Relaxed structures: SnTi3C2Se2

Hydrostatic pressure was applied to SnTi3C2Se2. The atoms and the lattice relaxed at each pressure.

SnTi3C2Se2 (P3m1), relaxed in N12 (VASP):
{"group": "P3m1", "cell": {"a": 3.245, "c": 12.806}, "sites": [["C", "1c", "2/3", "1/3", 0.423], ["C", "1c", "2/3", "1/3", 0.8628], ["Se", "1a", 0, 0, 0.6469], ["Se", "1b", "1/3", "2/3", 0.2034], ["Sn", "1a", 0, 0, 0.9835], ["Ti", "1a", 0, 0, 0.3356], ["Ti", "1b", "1/3", "2/3", 0.5071], ["Ti", "1b", "1/3", "2/3", 0.7889]]}

SnTi3C2Se2 (P3m1), at 2 GPa, relaxed in r2SCAN (VASP):
{"group": "P3m1", "cell": {"a": 3.301, "c": 12.93}, "sites": [["C", "1c", "2/3", "1/3", 0.4243], ["C", "1c", "2/3", "1/3", 0.8599], ["Se", "1a", 0, 0, 0.647], ["Se", "1b", "1/3", "2/3", 0.2052], ["Sn", "1a", 0, 0, 0.9834], ["Ti", "1a", 0, 0, 0.3343], ["Ti", "1b", "1/3", "2/3", 0.5075], ["Ti", "1b", "1/3", "2/3", 0.7896]]}

SnTi3C2Se2 (P3m1), at 2 GPa, relaxed in PBEsol (GPAW):
{"group": "P3m1", "cell": {"a": 3.257, "c": 12.676}, "sites": [["C", "1c", "2/3", "1/3", 0.4208], ["C", "1c", "2/3", "1/3", 0.867], ["Se", "1a", 0, 0, 0.6476], ["Se", "1b", "1/3", "2/3", 0.198], ["Sn", "1a", 0, 0, 0.9896], ["Ti", "1a", 0, 0, 0.3317], ["Ti", "1b", "1/3", "2/3", 0.5059], ["Ti", "1b", "1/3", "2/3", 0.7906]]}

SnTi3C2Se2 (P3m1), at 2 GPa, relaxed in N12 (VASP):
{"group": "P3m1", "cell": {"a": 3.229, "c": 12.674}, "sites": [["C", "1c", "2/3", "1/3", 0.4217], ["C", "1c", "2/3", "1/3", 0.8654], ["Se", "1a", 0, 0, 0.6473], ["Se", "1b", "1/3", "2/3", 0.2004], ["Sn", "1a", 0, 0, 0.9865], ["Ti", "1a", 0, 0, 0.3337], ["Ti", "1b", "1/3", "2/3", 0.5067], ["Ti", "1b", "1/3", "2/3", 0.7896]]}

SnTi3C2Se2 (P3m1), at 4 GPa, relaxed in r2SCAN (VASP):
{"group": "P3m1", "cell": {"a": 3.284, "c": 12.789}, "sites": [["C", "1c", "2/3", "1/3", 0.4225], ["C", "1c", "2/3", "1/3", 0.8641], ["Se", "1a", 0, 0, 0.6475], ["Se", "1b", "1/3", "2/3", 0.2016], ["Sn", "1a", 0, 0, 0.9866], ["Ti", "1a", 0, 0, 0.3322], ["Ti", "1b", "1/3", "2/3", 0.5066], ["Ti", "1b", "1/3", "2/3", 0.7901]]}

SnTi3C2Se2 (P3m1), at 4 GPa, relaxed in PBEsol (GPAW):
{"group": "P3m1", "cell": {"a": 3.243, "c": 12.594}, "sites": [["C", "1c", "2/3", "1/3", 0.4202], ["C", "1c", "2/3", "1/3", 0.8684], ["Se", "1a", 0, 0, 0.6478], ["Se", "1b", "1/3", "2/3", 0.1963], ["Sn", "1a", 0, 0, 0.991], ["Ti", "1a", 0, 0, 0.3308], ["Ti", "1b", "1/3", "2/3", 0.5058], ["Ti", "1b", "1/3", "2/3", 0.7909]]}

SnTi3C2Se2 (P3m1), at 4 GPa, relaxed in N12 (VASP):
{"group": "P3m1", "cell": {"a": 3.215, "c": 12.577}, "sites": [["C", "1c", "2/3", "1/3", 0.4209], ["C", "1c", "2/3", "1/3", 0.867], ["Se", "1a", 0, 0, 0.6476], ["Se", "1b", "1/3", "2/3", 0.1984], ["Sn", "1a", 0, 0, 0.9883], ["Ti", "1a", 0, 0, 0.3326], ["Ti", "1b", "1/3", "2/3", 0.5065], ["Ti", "1b", "1/3", "2/3", 0.79]]}

SnTi3C2Se2 (P3m1), at 6 GPa, relaxed in r2SCAN (VASP):
{"group": "P3m1", "cell": {"a": 3.269, "c": 12.689}, "sites": [["C", "1c", "2/3", "1/3", 0.4216], ["C", "1c", "2/3", "1/3", 0.8662], ["Se", "1a", 0, 0, 0.6478], ["Se", "1b", "1/3", "2/3", 0.1993], ["Sn", "1a", 0, 0, 0.9886], ["Ti", "1a", 0, 0, 0.3311], ["Ti", "1b", "1/3", "2/3", 0.5062], ["Ti", "1b", "1/3", "2/3", 0.7905]]}

SnTi3C2Se2 (P3m1), at 6 GPa, relaxed in PBEsol (GPAW):
{"group": "P3m1", "cell": {"a": 3.23, "c": 12.517}, "sites": [["C", "1c", "2/3", "1/3", 0.4196], ["C", "1c", "2/3", "1/3", 0.8697], ["Se", "1a", 0, 0, 0.648], ["Se", "1b", "1/3", "2/3", 0.1948], ["Sn", "1a", 0, 0, 0.9922], ["Ti", "1a", 0, 0, 0.33], ["Ti", "1b", "1/3", "2/3", 0.5057], ["Ti", "1b", "1/3", "2/3", 0.7912]]}

SnTi3C2Se2 (P3m1), at 6 GPa, relaxed in N12 (VASP):
{"group": "P3m1", "cell": {"a": 3.202, "c": 12.499}, "sites": [["C", "1c", "2/3", "1/3", 0.4204], ["C", "1c", "2/3", "1/3", 0.8683], ["Se", "1a", 0, 0, 0.6478], ["Se", "1b", "1/3", "2/3", 0.1969], ["Sn", "1a", 0, 0, 0.9895], ["Ti", "1a", 0, 0, 0.3317], ["Ti", "1b", "1/3", "2/3", 0.5064], ["Ti", "1b", "1/3", "2/3", 0.7902]]}
